Crystal record: RbK3Na2Sb2 (P3m1)

RbK3Na2Sb2 was modelled from RbK3Na2As2 (P3m1) by replacing As by Sb.

Structure relaxed by HSE06 in our DFT code. Relaxed separately: r2SCAN (our DFT code), r2SCAN+SOC (our DFT code) and the machine-learned potential MACE-MPA-0.

Computing times, on virtual CPUs of a shared AMD EPYC server
Method | k-points | One run
HSE06 (our DFT code) | 6×6×3 | 57 s on 4 CPUs
r2SCAN (our DFT code) | 6×6×3 | 54 s on 1 CPU
r2SCAN+SOC (our DFT code) | 6×6×3 | 47 s on 2 CPUs
r2SCAN-L (VASP) | 6×6×3 | not given
LC-ωPBE (our DFT code) | 3×3×2 | 77 s on 1 CPU
MACE-MPA-0 | n/a | under 1 s on 1 CPU
One run is the wall time to compute the 8-atom cell from scratch, at fixed geometry with those k-points, plus any analysis of its bands, orbitals and charges, which differs between methods. Semilocal runs correct the energies, forces and stresses of LC-ωPBE (our DFT code) for a coarse k-mesh, and a single run's time leaves them out.

Band gap (eV): HSE06 gives 0.89, r2SCAN gives 0.81, r2SCAN+SOC gives 0.66
Formation energy (eV/atom): HSE06 gives −0.495, r2SCAN gives −0.576, r2SCAN+SOC gives −0.576, MACE-MPA-0 gives −0.427
Volume per atom (Å³): HSE06 gives 38.82, r2SCAN gives 38.59, r2SCAN+SOC gives 38.59, MACE-MPA-0 gives 39.37
Bulk modulus (GPa): MACE-MPA-0 gives 13
Harmonic-mean electron mass (m_e): r2SCAN gives 0.159, r2SCAN+SOC gives 0.155
Harmonic-mean hole mass (m_e): r2SCAN gives 0.76, r2SCAN+SOC gives 0.70
Shear modulus (GPa): MACE-MPA-0 gives 8

In HSE06 the gap is direct. LC-ωPBE typically makes a semiconductor's gap 4.5 eV too wide. The hybrid LC-ωPBE in our DFT code disagrees on the band gap, giving 4.92 eV. All-electron WC in the program FLEUR disagrees on the band gap, giving 0.36 eV.

At 0 K, HSE06 finds no imaginary vibration at the zone centre.

The crystal is trigonal (P3m1). Its primitive cell in POSCAR format:
RbK3Na2Sb2
1.0
2.8245 0 4.8922
2.8245 0 -4.8922
0 11.2367 0
Na K Sb Rb
2 3 2 1
Direct
0.6667 0.3333 0.1742
0.6667 0.3333 0.658
0 0 0.3292
0.3333 0.6667 0.4983
0.3333 0.6667 0.8226
0 0 0.6597
0.3333 0.6667 0.1697
0 0 0.0003